Relaxed structures: TiO2

One point defect at a time was put into TiO2: O vacancy; Ti vacancy; H interstitial. The perfect cell has 24 atoms. Its lattice was held, and the atoms relaxed.

A neutral Ti vacancy in TiO2 (P42/mnm), 24-atom cell, spin-polarized, relaxed in r2SCAN (VASP):
23
Lattice="-4.6018 4.6018 0 -4.6018 -4.6018 0 4.6018 0 5.9219" pbc="T T T"
Ti -4.541 -4.538 0.023
O -3.257 1.361 0.032
O -5.998 -1.431 0.1
Ti -4.779 0.012 0.072
O -3.622 -0.831 1.483
O -0.95 0.831 1.48
O -5.501 0.864 1.498
Ti -2.338 2.24 1.529
O -3.693 3.705 1.487
Ti -4.777 0.026 2.949
Ti 0.174 0.149 2.894
O -1.398 3.165 2.913
O -3.215 -3.129 3.046
O -3.25 1.357 2.959
O -1.231 -1.191 3.377
O 0.885 -0.897 4.411
O -0.967 0.853 4.392
O -0.955 -3.673 4.45
Ti -2.408 -2.381 4.474
O -3.749 -0.926 4.48
Ti -2.443 2.234 4.511
O -1.182 3.159 5.622
O 1.326 -3.203 5.838

A neutral H interstitial in TiO2 (P42/mnm), 24-atom cell, relaxed in r2SCAN (VASP):
25
Lattice="-4.6018 4.6018 0 -4.6018 -4.6018 0 4.6018 0 5.9219" pbc="T T T"
Ti -2.198 -2.232 1.313
O -3.595 -0.86 1.424
O -5.485 0.902 1.424
O -0.856 0.856 1.431
O -3.583 3.722 1.428
Ti -2.185 2.264 1.452
O -3.332 -3.08 2.902
H -4.103 -2.473 2.902
O -1.324 -1.467 2.902
Ti 0.035 -0.182 2.902
Ti -4.562 0.082 2.902
O -3.164 1.437 2.902
O -1.222 3.152 2.902
O -0.883 -3.7 4.379
O -3.595 -0.86 4.379
O 1.019 -0.88 4.376
O -0.856 0.856 4.372
Ti -2.185 2.264 4.351
Ti -2.198 -2.232 4.49
O -1.285 3.201 5.842
O -1.285 -1.4 5.883
Ti -4.492 0.032 5.864
Ti 0.11 0.033 5.861
O -3.15 1.433 5.859
O 1.452 1.433 5.867
